Relaxed structures: MoAl4

In MoAl4, one Al atom in 24 (site 4 of 7) was replaced by Pt or Bi. All runs used one cell of 30 atoms, in which the atoms and the lattice relaxed.

MoAl4 (Cm), relaxed in vdW-DF2 (VASP):
{"group": "Cm", "cell": {"a": 5.349, "b": 18.126, "c": 5.322, "beta": 100.35}, "sites": [["Al", "2a", 0.0112, 0.5, 0.157], ["Al", "2a", 0.1575, 0, 0.5131], ["Al", "4b", 0.0369, 0.2492, 0.0854], ["Al", "4b", 0.1772, 0.4229, 0.6885], ["Al", "4b", 0.182, 0.2604, 0.5976], ["Al", "4b", 0.2049, 0.1198, 0.8209], ["Al", "4b", 0.325, 0.3824, 0.2202], ["Mo", "2a", 0.4985, 0.5, 0.9977], ["Mo", "4b", 0.3437, 0.1376, 0.3432]]}

MoAl4 (Cm), relaxed in r2SCAN+D3(BJ) (our DFT code):
{"group": "Cm", "cell": {"a": 5.211, "b": 17.608, "c": 5.161, "beta": 99.57}, "sites": [["Al", "2a", 0.3426, 0.5, 0.4789], ["Al", "2a", 0.486, 0, 0.8394], ["Al", "4b", 0.1696, 0.1178, 0.7724], ["Al", "4b", 0.2882, 0.2329, 0.4127], ["Al", "4b", 0.3171, 0.3747, 0.1848], ["Al", "4b", 0.3362, 0.0769, 0.299], ["Al", "4b", 0.4649, 0.2489, 0.9214], ["Mo", "2a", 0.4982, 0.5, 0.9984], ["Mo", "4b", 0.1572, 0.3632, 0.6616]]}

Pt substituting for Al (site 4 of 7) in MoAl4 (Cm), 1 in 24, relaxed in r2SCAN (our DFT code):
30
Lattice="-4.3761 0.0183 -5.1477 6.0712 -0.1198 -5.0425 -2.4958 -8.8173 -0.0931" pbc="T T T"
Al 0.489 -2.41 -9.235
Al 0.74 -7.501 -8.806
Pt 0.203 -4.887 -8.379
Al 0.487 -0.077 -7.755
Mo -3.181 -6.435 -6.918
Mo 2.096 -6.556 -6.805
Mo -0.637 -2.377 -6.794
Al -0.58 -6.751 -6.447
Al -3.271 -2.166 -6.209
Al 1.964 -2.16 -6.118
Al 1.022 -8.896 -6.021
Al -4.199 -8.836 -5.999
Al 0.761 -4.495 -5.736
Al -4.45 -4.555 -5.499
Al 3.392 -4.5 -5.508
Al -1.848 -4.382 -5.5
Mo -1.641 -8.832 -5.208
Mo -4.398 -0.073 -5.151
Al 2.587 -6.71 -4.179
Al -2.697 -6.612 -4.23
Al -0.252 -2.231 -4.171
Al -0.049 -7.389 -3.782
Al -2.919 -1.344 -3.545
Al 2.307 -1.295 -3.452
Al -0.543 -4.702 -2.971
Al -3.284 -4.125 -3.004
Al 2.126 -4.145 -2.994
Al -2.905 -8.83 -2.772
Mo -1.472 -2.41 -1.746
Al -1.435 -6.837 -1.311

Pt substituting for Al (site 4 of 7) in MoAl4 (Cm), 1 in 24, relaxed in PBEsol (our DFT code):
30
Lattice="-4.3514 -0.0043 -5.1177 6.1156 -0.0971 -5.0804 -2.5382 -8.8066 -0.0833" pbc="T T T"
Al 0.54 -2.359 -9.252
Al 0.724 -7.474 -8.8
Pt 0.346 -4.817 -8.381
Al 0.526 -0.097 -7.76
Mo -3.175 -6.458 -6.903
Mo 2.113 -6.532 -6.836
Mo -0.605 -2.405 -6.8
Al -0.574 -6.728 -6.442
Al -3.247 -2.169 -6.201
Al 1.998 -2.144 -6.163
Al 1.028 -8.873 -6.004
Al -1.672 -0.044 -5.904
Al 0.789 -4.48 -5.738
Al -4.429 -4.55 -5.493
Al 3.422 -4.475 -5.504
Al -1.827 -4.397 -5.468
Mo -1.659 -8.819 -5.209
Al 2.504 -6.704 -4.206
Al -2.753 -6.627 -4.225
Al -0.278 -2.199 -4.181
Al -0.129 -7.42 -3.728
Al -2.917 -1.341 -3.521
Al 2.306 -1.333 -3.481
Al -0.484 -4.675 -2.994
Al 2.206 -4.203 -2.974
Al -3.214 -4.139 -2.991
Al -0.386 -0.022 -2.663
Mo -1.47 -2.422 -1.744
Al -1.46 -6.8 -1.301
Mo -0.023 -0.058 -0.008

Pt substituting for Al (site 4 of 7) in MoAl4 (Cm), 1 in 24, relaxed in vdW-DF2 (VASP) (doubtful: this method may have relaxed the cell to another structure than the given one):
30
Lattice="-4.3859 -0.1065 -5.2189 6.3825 -0.1244 -5.3682 -2.675 -9.1196 -0.1617" pbc="T T T"
Mo -0.666 -9.341 -10.702
Al 0.684 -2.235 -9.517
Al 0.697 -7.75 -9.178
Pt 0.631 -4.704 -9.179
Al -1.747 -4.756 -8.207
Al -2.032 -9.252 -8.088
Mo -3.185 -6.786 -7.254
Mo 2.215 -6.814 -7.319
Mo -0.53 -2.586 -6.957
Al -0.512 -7.16 -6.631
Al 0.86 -4.742 -6.576
Al 2.148 -2.279 -6.402
Al -3.216 -2.3 -6.275
Al 3.803 -0.161 -6.11
Al 3.527 -4.821 -6.002
Al -1.612 -0.136 -6.029
Al -4.351 -4.827 -5.844
Al -1.707 -4.686 -5.588
Mo 1.002 -0.125 -5.236
Al 2.365 -7.046 -4.587
Al -2.966 -7.056 -4.473
Al -0.395 -2.197 -4.258
Al -0.247 -7.808 -3.83
Al 2.342 -1.485 -3.536
Al -2.968 -1.366 -3.47
Al -0.403 -4.813 -3.187
Al -3.14 -4.423 -3.224
Al -0.338 -0.072 -2.635
Mo -1.497 -2.6 -1.734
Al -1.52 -7.073 -1.424

Pt substituting for Al (site 4 of 7) in MoAl4 (Cm), 1 in 24, relaxed in r2SCAN+D3(BJ) (our DFT code):
30
Lattice="-4.3653 0.026 -5.1311 6.0122 -0.1283 -4.9887 -2.4651 -8.7755 -0.1003" pbc="T T T"
Al 0.457 -2.422 -9.173
Al 0.732 -7.472 -8.756
Pt 0.128 -4.89 -8.305
Al 0.467 -0.071 -7.704
Mo -3.165 -6.391 -6.884
Mo 2.071 -6.528 -6.748
Mo -0.649 -2.357 -6.749
Al -0.584 -6.728 -6.407
Al -3.27 -2.158 -6.181
Al 1.934 -2.162 -6.06
Al 1.006 -8.862 -5.992
Al -4.177 -8.785 -5.98
Al 0.739 -4.487 -5.668
Al -4.437 -4.539 -5.467
Al 3.355 -4.487 -5.467
Al -1.852 -4.35 -5.476
Mo -1.634 -8.793 -5.18
Al -2.666 -6.569 -4.207
Al 2.589 -6.678 -4.144
Al -0.243 -2.238 -4.139
Al -0.021 -7.336 -3.783
Al -2.9 -1.339 -3.541
Al 2.296 -1.272 -3.421
Al -3.303 -4.088 -2.995
Al 2.067 -4.089 -2.989
Al -0.574 -4.693 -2.946
Al -2.874 -8.787 -2.767
Mo -1.464 -2.395 -1.737
Al -1.416 -6.813 -1.314
Mo -0.025 -0.102 -0.006

Pt substituting for Al (site 4 of 7) in MoAl4 (Cm), 1 in 24, relaxed in HSE06 (our DFT code):
30
Lattice="-4.3463 0.0166 -5.1302 6.1233 -0.0948 -5.1048 -2.5235 -8.8278 -0.0578" pbc="T T T"
Al 0.558 -2.335 -9.264
Al 0.696 -7.481 -8.772
Pt 0.39 -4.78 -8.445
Al 0.545 -0.058 -7.768
Mo 2.131 -6.526 -6.878
Mo -3.156 -6.427 -6.944
Mo -0.595 -2.374 -6.819
Al -0.559 -6.753 -6.387
Al -3.207 -2.155 -6.186
Al 2.021 -2.131 -6.171
Al 1.056 -8.858 -6.012
Al -4.179 -8.821 -5.962
Al 0.806 -4.467 -5.839
Al -4.4 -4.53 -5.515
Al 3.438 -4.472 -5.526
Al -1.801 -4.404 -5.464
Mo -1.627 -8.856 -5.183
Mo -4.356 -0.074 -5.127
Al 2.46 -6.76 -4.259
Al -2.788 -6.67 -4.271
Al -0.298 -2.17 -4.202
Al -0.165 -7.463 -3.666
Al 2.301 -1.351 -3.478
Al -2.918 -1.33 -3.507
Al -0.445 -4.667 -2.994
Al -3.16 -4.166 -2.997
Al 2.27 -4.249 -2.946
Al -2.914 -8.816 -2.731
Mo -1.448 -2.392 -1.745
Al -1.456 -6.817 -1.242

Bi substituting for Al (site 4 of 7) in MoAl4 (Cm), 1 in 24, relaxed in r2SCAN (our DFT code):
30
Lattice="-4.3448 0.0248 -5.1632 6.1853 0.0141 -5.1929 -2.6235 -8.951 0.0428" pbc="T T T"
Al 0.595 -2.022 -9.469
Al 0.702 -7.676 -8.651
Bi 0.376 -4.717 -8.368
Al -2.02 -8.898 -7.763
Mo -3.187 -6.464 -6.893
Mo 2.099 -6.465 -6.884
Mo -0.578 -2.406 -6.917
Al 2.037 -2.068 -6.324
Al -3.208 -2.028 -6.291
Al -0.579 -6.841 -6.185
Al 3.657 0.018 -5.976
Al -4.219 -8.912 -5.911
Al 3.432 -4.432 -5.826
Al -4.401 -4.392 -5.728
Al -1.788 -4.453 -5.581
Al 0.835 -4.447 -5.484
Mo 0.939 0.006 -5.15
Mo -6.941 -8.911 -5.103
Al -2.879 -6.76 -4.19
Al 2.33 -6.765 -4.206
Al -0.268 -2.2 -4.23
Al -2.89 -1.391 -3.588
Al 2.355 -1.387 -3.574
Al -0.252 -7.638 -3.487
Al -3.053 -4.144 -3.199
Al -0.576 -4.867 -3.101
Al 1.905 -4.103 -2.951
Al -0.312 0.004 -2.651
Mo -1.482 -2.452 -1.772
Al -1.486 -6.856 -1.082

Bi substituting for Al (site 4 of 7) in MoAl4 (Cm), 1 in 24, relaxed in PBEsol (our DFT code):
30
Lattice="-4.3405 0.0277 -5.1537 6.1848 0.0137 -5.1881 -2.6195 -8.9324 0.0467" pbc="T T T"
Al 0.578 -2.015 -9.457
Al 0.705 -7.656 -8.638
Bi 0.406 -4.707 -8.348
Al -2.01 -8.879 -7.745
Mo 2.108 -6.457 -6.867
Mo -3.178 -6.448 -6.878
Mo -0.574 -2.401 -6.908
Al 2.035 -2.063 -6.321
Al -3.208 -2.025 -6.287
Al -0.575 -6.823 -6.182
Al 3.659 0.021 -5.97
Al -4.212 -8.893 -5.901
Al 3.429 -4.415 -5.797
Al -4.397 -4.381 -5.712
Al -1.784 -4.44 -5.577
Al 0.836 -4.437 -5.477
Mo -6.938 -8.892 -5.09
Mo 0.935 0.009 -5.146
Al 2.334 -6.753 -4.193
Al -2.891 -6.748 -4.181
Al -0.289 -2.181 -4.226
Al -2.903 -1.393 -3.58
Al 2.346 -1.385 -3.571
Al -0.253 -7.613 -3.483
Al -3.028 -4.146 -3.179
Al -0.544 -4.843 -3.1
Al 1.947 -4.112 -2.967
Al -0.305 0.007 -2.641
Mo -1.482 -2.445 -1.766
Al -1.481 -6.834 -1.068

Bi substituting for Al (site 4 of 7) in MoAl4 (Cm), 1 in 24, relaxed in vdW-DF2 (VASP):
30
Lattice="-4.4155 0.0355 -5.27 6.3485 0.0028 -5.3531 -2.6635 -9.1661 0.0589" pbc="T T T"
Mo 1.965 0.037 -10.578
Al 0.508 -1.961 -9.712
Al 0.752 -7.877 -8.834
Bi 0.546 -4.769 -8.648
Al -2.009 -9.11 -7.893
Mo 2.208 -6.669 -7.052
Mo -3.204 -6.62 -7.054
Mo -0.566 -2.449 -7.088
Al -3.236 -2.083 -6.384
Al 2.131 -2.109 -6.422
Al -0.525 -7.005 -6.331
Al 1.107 -9.135 -6.105
Al 3.536 -4.564 -6.069
Al -4.266 -9.124 -6.045
Al -4.448 -4.492 -5.922
Al -1.769 -4.589 -5.748
Al 0.902 -4.521 -5.638
Mo 0.988 0.012 -5.256
Al -2.968 -6.996 -4.263
Al 2.397 -6.999 -4.302
Al -0.345 -2.174 -4.341
Al -0.255 -7.792 -3.556
Al -3.025 -1.441 -3.6
Al 2.345 -1.4 -3.596
Al -0.438 -4.914 -3.26
Al -2.97 -4.316 -3.338
Al 2.08 -4.269 -3.071
Al -0.309 -0.006 -2.668
Mo -1.515 -2.517 -1.815
Al -1.485 -7.035 -1.073

Bi substituting for Al (site 4 of 7) in MoAl4 (Cm), 1 in 24, relaxed in r2SCAN+D3(BJ) (our DFT code):
30
Lattice="-4.3262 0.024 -5.1367 6.1466 0.0154 -5.1559 -2.6109 -8.9033 0.0403" pbc="T T T"
Al 0.603 -2.026 -9.406
Al 0.694 -7.636 -8.602
Bi 0.345 -4.706 -8.312
Al -2.016 -8.849 -7.727
Mo -3.177 -6.429 -6.853
Mo -0.58 -2.394 -6.875
Mo 2.081 -6.427 -6.841
Al 2.019 -2.061 -6.296
Al -3.197 -2.016 -6.264
Al -0.582 -6.8 -6.145
Al -4.205 -8.863 -5.883
Al 3.63 0.017 -5.938
Al 3.407 -4.402 -5.777
Al -4.383 -4.368 -5.69
Al -1.786 -4.423 -5.542
Al 0.824 -4.427 -5.444
Mo -6.911 -8.862 -5.083
Mo 0.927 0.005 -5.124
Al -2.863 -6.712 -4.166
Al 2.313 -6.719 -4.177
Al -0.261 -2.198 -4.202
Al -2.866 -1.383 -3.58
Al 2.35 -1.385 -3.565
Al -0.253 -7.602 -3.467
Al -3.059 -4.112 -3.175
Al -0.596 -4.851 -3.076
Al 1.872 -4.072 -2.926
Al -0.31 0.006 -2.643
Mo -1.473 -2.437 -1.762
Al -1.479 -6.813 -1.075

Bi substituting for Al (site 4 of 7) in MoAl4 (Cm), 1 in 24, relaxed in HSE06 (our DFT code):
30
Lattice="-4.3341 0.0245 -5.1545 6.1922 0.0117 -5.2027 -2.6209 -8.9476 0.0454" pbc="T T T"
Al 0.577 -2.003 -9.479
Al 0.705 -7.663 -8.65
Bi 0.441 -4.694 -8.38
Al -2.008 -8.902 -7.741
Mo -3.181 -6.462 -6.896
Mo 2.105 -6.463 -6.891
Mo -0.571 -2.416 -6.923
Al 2.041 -2.055 -6.317
Al -3.198 -2.031 -6.278
Al -0.576 -6.845 -6.201
Al -4.199 -8.914 -5.904
Al 1.053 -8.923 -5.934
Al 3.437 -4.432 -5.823
Al -4.389 -4.396 -5.723
Al -1.778 -4.462 -5.584
Al 0.838 -4.439 -5.498
Mo -6.921 -8.917 -5.079
Mo 0.953 0.008 -5.138
Al -2.899 -6.784 -4.198
Al 2.337 -6.789 -4.215
Al -0.292 -2.166 -4.242
Al -2.905 -1.396 -3.562
Al 2.342 -1.385 -3.559
Al -0.253 -7.615 -3.492
Al -3.007 -4.175 -3.186
Al -0.517 -4.822 -3.109
Al 1.978 -4.143 -2.977
Al -0.304 0.004 -2.629
Mo -1.49 -2.458 -1.77
Al -1.488 -6.864 -1.077
